Relaxed structures: PtAu20Cu14

A second Pt atom was put on Au sites at different distances from the first, in Pt-doped Au3Cu2. All runs used one cell of 35 atoms, in which the atoms and the lattice relaxed.

PtAu20Cu14 (R3), relaxed in r2SCAN:
{"group": "R3", "cell": {"a": 7.553, "c": 32.595}, "sites": [["Au", "3a", 0, 0, 0.7953], ["Au", "3a", 0, 0, 0.9997], ["Au", "9b", 0.045, 0.8075, 0.6661], ["Au", "9b", 0.0488, 0.8103, 0.4613], ["Au", "9b", 0.0499, 0.8103, 0.8719], ["Au", "9b", 0.1421, 0.4274, 0.0005], ["Au", "9b", 0.1434, 0.4295, 0.7959], ["Au", "9b", 0.1442, 0.4271, 0.2049], ["Cu", "3a", 0, 0, 0.3977], ["Cu", "3a", 0, 0, 0.6019], ["Cu", "9b", 0.0455, 0.8106, 0.0647], ["Cu", "9b", 0.0462, 0.8174, 0.2684], ["Cu", "9b", 0.1411, 0.4316, 0.3979], ["Cu", "9b", 0.1431, 0.4275, 0.6021], ["Pt", "3a", 0, 0, 0.2045]]}

PtAu20Cu14 (R3), relaxed in PBEsol:
{"group": "R3", "cell": {"a": 7.476, "c": 32.454}, "sites": [["Au", "3a", 0, 0, 0.7957], ["Au", "3a", 0, 0, 0.9999], ["Au", "9b", 0.0456, 0.808, 0.6663], ["Au", "9b", 0.0487, 0.8103, 0.4619], ["Au", "9b", 0.0495, 0.8101, 0.8713], ["Au", "9b", 0.1423, 0.4277, 0.0003], ["Au", "9b", 0.1434, 0.4295, 0.7962], ["Au", "9b", 0.1438, 0.4273, 0.2045], ["Cu", "3a", 0, 0, 0.3979], ["Cu", "3a", 0, 0, 0.6017], ["Cu", "9b", 0.0463, 0.81, 0.0649], ["Cu", "9b", 0.0465, 0.8157, 0.2682], ["Cu", "9b", 0.1413, 0.4305, 0.3981], ["Cu", "9b", 0.1435, 0.428, 0.602], ["Pt", "3a", 0, 0, 0.2042]]}

Pt2Au19Cu14 (P1), close pair, relaxed in r2SCAN:
35
Lattice="-5.6966 4.9258 -0.0011 1.4341 7.4002 0.0019 -1.4247 4.1066 -10.853" pbc="T T T"
Au -2.848 6.561 -10.849
Au -4.274 9.032 -10.823
Au -1.422 9.057 -10.848
Au -2.843 11.493 -10.846
Cu -4.304 10.695 -8.754
Cu -1.427 5.738 -8.742
Cu -5.704 8.175 -8.743
Cu -2.838 8.19 -8.748
Cu -1.376 10.718 -8.743
Cu -2.83 13.146 -8.742
Cu -5.688 13.175 -8.747
Au -1.417 7.399 -6.659
Au -5.692 9.845 -6.66
Au -2.845 9.867 -6.704
Au -4.27 12.325 -6.673
Au -2.843 4.932 -6.627
Au -4.258 7.385 -6.648
Au 0.009 9.87 -6.631
Pt -1.443 4.117 -4.191
Au -0.008 6.549 -4.178
Au -5.698 6.583 -4.164
Pt -2.826 6.562 -4.198
Au -4.266 9.019 -4.18
Au -1.423 9.042 -4.174
Au -2.835 11.527 -4.175
Cu -2.798 3.313 -2.117
Cu -0.063 3.34 -2.118
Cu -1.47 5.726 -2.126
Cu -4.213 5.785 -2.117
Cu -2.838 8.142 -2.126
Cu 0.006 8.208 -2.101
Cu -4.266 10.681 -2.112
Au -5.676 4.928 -0.025
Au -4.287 7.413 -0.008
Au -2.829 9.848 -0.043

Pt2Au19Cu14 (P1), close pair, relaxed in PBEsol:
35
Lattice="-5.6345 4.8702 -0.0019 1.4215 7.3202 0.0026 -1.4103 4.0608 -10.8218" pbc="T T T"
Au -2.817 6.492 -10.815
Au -4.227 8.932 -10.804
Cu -1.408 5.679 -8.711
Cu -5.636 8.095 -8.715
Cu -2.808 8.114 -8.717
Cu -4.242 10.569 -8.722
Cu -1.377 10.589 -8.712
Cu -5.628 13.021 -8.717
Cu -2.8 12.999 -8.712
Au -2.812 9.757 -6.653
Au -2.812 4.877 -6.601
Au -4.213 7.303 -6.619
Au -1.402 7.317 -6.625
Au -5.63 9.738 -6.626
Au 0.011 9.763 -6.606
Au -4.221 12.189 -6.638
Pt -1.424 4.072 -4.19
Au -5.635 6.507 -4.176
Pt -2.798 6.489 -4.196
Au -0.005 6.483 -4.18
Au -4.221 8.923 -4.184
Au -1.404 8.942 -4.179
Au -2.8 11.397 -4.179
Cu -2.777 3.266 -2.116
Cu -0.049 3.29 -2.117
Cu -4.184 5.715 -2.116
Cu -1.443 5.668 -2.125
Cu -2.809 8.068 -2.124
Cu 0.014 8.124 -2.1
Cu -4.213 10.565 -2.11
Au -5.621 4.871 -0.016
Au 0.005 4.892 0
Au -4.234 7.325 -0.006
Au -1.4 7.309 0.001
Au -2.799 9.743 -0.031

Pt2Au19Cu14 (P-1), middle pair, relaxed in r2SCAN:
{"group": "P-1", "cell": {"a": 7.538, "b": 7.54, "c": 11.686, "alpha": 71.25, "beta": 71.24, "gamma": 60.03}, "sites": [["Au", "1c", 0, 0.5, 0], ["Au", "2i", 0.065, 0.4198, 0.3841], ["Au", "2i", 0.0824, 0.8671, 0.6144], ["Au", "2i", 0.1428, 0.7825, 0.0037], ["Au", "2i", 0.2068, 0.7047, 0.3831], ["Au", "2i", 0.2272, 0.1521, 0.6126], ["Au", "2i", 0.2853, 0.0697, 0.9988], ["Au", "2i", 0.3475, 0.992, 0.3869], ["Au", "2i", 0.3664, 0.4404, 0.6124], ["Au", "2i", 0.4279, 0.3555, 0], ["Cu", "2i", 0.0259, 0.9626, 0.1937], ["Cu", "2i", 0.1158, 0.3264, 0.805], ["Cu", "2i", 0.1738, 0.241, 0.1938], ["Cu", "2i", 0.2604, 0.6132, 0.8049], ["Cu", "2i", 0.3268, 0.5218, 0.1946], ["Cu", "2i", 0.398, 0.8911, 0.8044], ["Cu", "2i", 0.4606, 0.819, 0.1941], ["Pt", "2i", 0.4909, 0.277, 0.3861]]}

Pt2Au19Cu14 (P-1), middle pair, relaxed in PBEsol:
{"group": "P-1", "cell": {"a": 7.455, "b": 7.459, "c": 11.643, "alpha": 90.01, "beta": 108.62, "gamma": 119.97}, "sites": [["Au", "1a", 0, 0, 0], ["Au", "2i", 0.017, 0.0812, 0.3861], ["Au", "2i", 0.1206, 0.3475, 0.6117], ["Au", "2i", 0.144, 0.4296, 0.9987], ["Au", "2i", 0.1617, 0.509, 0.3883], ["Au", "2i", 0.2841, 0.8559, 0], ["Au", "2i", 0.3072, 0.9403, 0.3885], ["Au", "2i", 0.4097, 0.2038, 0.6145], ["Au", "2i", 0.4264, 0.2835, 0.9977], ["Au", "2i", 0.4499, 0.3674, 0.3868], ["Cu", "2i", 0.0588, 0.173, 0.8047], ["Cu", "2i", 0.0845, 0.2583, 0.1943], ["Cu", "2i", 0.2089, 0.6076, 0.8039], ["Cu", "2i", 0.2223, 0.6816, 0.1947], ["Cu", "2i", 0.3477, 0.0239, 0.8048], ["Cu", "2i", 0.3728, 0.1129, 0.1956], ["Cu", "2i", 0.4885, 0.4604, 0.8058], ["Pt", "2i", 0.2669, 0.7765, 0.6128]]}

Pt2Au19Cu14 (R-3), far pair, relaxed in r2SCAN:
{"group": "R-3", "cell": {"a": 7.543, "c": 32.533}, "sites": [["Au", "3a", 0, 0, 0], ["Au", "18f", 0.0456, 0.2387, 0.6657], ["Au", "18f", 0.0494, 0.2385, 0.871], ["Au", "18f", 0.0517, 0.2401, 0.4614], ["Cu", "6c", 0, 0, 0.3981], ["Cu", "18f", 0.0418, 0.2268, 0.2683], ["Cu", "18f", 0.0466, 0.236, 0.0647], ["Pt", "6c", 0, 0, 0.2043]]}

Pt2Au19Cu14 (R-3), far pair, relaxed in PBEsol:
{"group": "R-3", "cell": {"a": 7.46, "c": 32.449}, "sites": [["Au", "3a", 0, 0, 0], ["Au", "18f", 0.0461, 0.8076, 0.666], ["Au", "18f", 0.0491, 0.8107, 0.8706], ["Au", "18f", 0.0509, 0.8111, 0.462], ["Cu", "6c", 0, 0, 0.3982], ["Cu", "18f", 0.0433, 0.8139, 0.2682], ["Cu", "18f", 0.0472, 0.8104, 0.0649], ["Pt", "6c", 0, 0, 0.204]]}
